Crystal record: Hf3RuN4 (Cmmm)

Hf3RuN4 was built from Hf3TiN4 (Cmmm; itself made from HfN by substitution) by replacing Ti by Ru.

How was it computed?
We optimised the atoms and lattice with plane-wave r2SCAN in our DFT code, keeping the symmetry. For comparison we relaxed it with the hybrid HSE06 (our DFT code), PBEsol (our DFT code) and the machine-learned potential MACE-MPA-0.

Computing times, on virtual CPUs of a shared AMD EPYC server
Method | k-points | One run
r2SCAN (our DFT code) | 7×7×12 | 73 s on 1 CPU
PBEsol (our DFT code) | 7×7×12 | 35 s on 1 CPU
r2SCAN+rVV10 (VASP) | 7×7×12 | not given
HSE06 (our DFT code) | 6×6×10 | 51 s on 6 CPUs
HISS (our DFT code) | 6×6×10 | 79 s on 6 CPUs
MACE-MPA-0 | n/a | under 1 s on 1 CPU
PBEsol+DMFT (w2dynamics) | 12×8×8 | not given
One run is the wall time to compute the 8-atom cell from scratch, at fixed geometry with those k-points, plus any analysis of its bands, orbitals and charges, which differs between methods. DMFT's k-points and times are for primitive cells, which can have fewer atoms, and one run covers its bands and all the iterations of its loop.

A machine-learned potential finds that this structure, once disturbed, distorts and gains at least 107 meV per atom. HSE06 tends to make a metal's bands too wide and its moments too large, so a GGA is often nearer to measurement. The density of states is a broadened average over interpolated bands, and can be 20% or more from the value at the Fermi level itself. A review of the runs doubts the volume per atom, density of states and formation energy from HSE06 (our DFT code) and HISS (our DFT code), as the cell's symmetry or starting geometry may have kept it from a lower structure.

What does the calculation predict?
Property | r2SCAN | HSE06 | PBEsol | MACE-MPA-0
Formation energy (eV/atom) | −1.293 | −1.198 | −1.251 | −1.271
Volume per atom (Å³) | 11.48 | 11.44 | 11.19 | 11.32
Bulk modulus (GPa) | n/a | n/a | 231 | 202
Density of states at E_F (states/eV per atom) | 0.40 | 0.32 | 0.45 | n/a
Highest phonon at Γ (cm⁻¹) | n/a | n/a | 561 | 443

It has no band gap in r2SCAN, and the states at the Fermi level are mainly Ru d and Hf d. It has none in HSE06 or HISS either. Dynamical mean-field theory (PBEsol+DMFT in w2dynamics; U = 4.8 eV and J = 0.62 eV on Ru d; a static U of 6 eV on N p) describes the paramagnet at 600 K. Such results depend on U and J, and some true Mott insulators stay metals. The paramagnet is a metal whose quasiparticles are damped, so its mass enhancement is rough. It has a mass enhancement of 2.2 and no large unscreened d moment.

What is known of its stability?
At 0 K, PBEsol finds it unstable, with imaginary vibration at the zone centre (down to 134i cm⁻¹).

Where are the atoms?
The crystal is orthorhombic (Cmmm). Its primitive cell in extended XYZ format, in Å:
8
Lattice="3.0374 -4.7179 0 3.0374 4.7179 0 0 0 3.2031" pbc="T T T"
N 3.037 2.593 0
N 3.037 -2.593 0
N 1.517 0 1.602
N 4.558 0 1.602
Ru 3.037 0 0
Hf 0 0 0
Hf 1.519 2.359 1.602
Hf 1.519 -2.359 1.602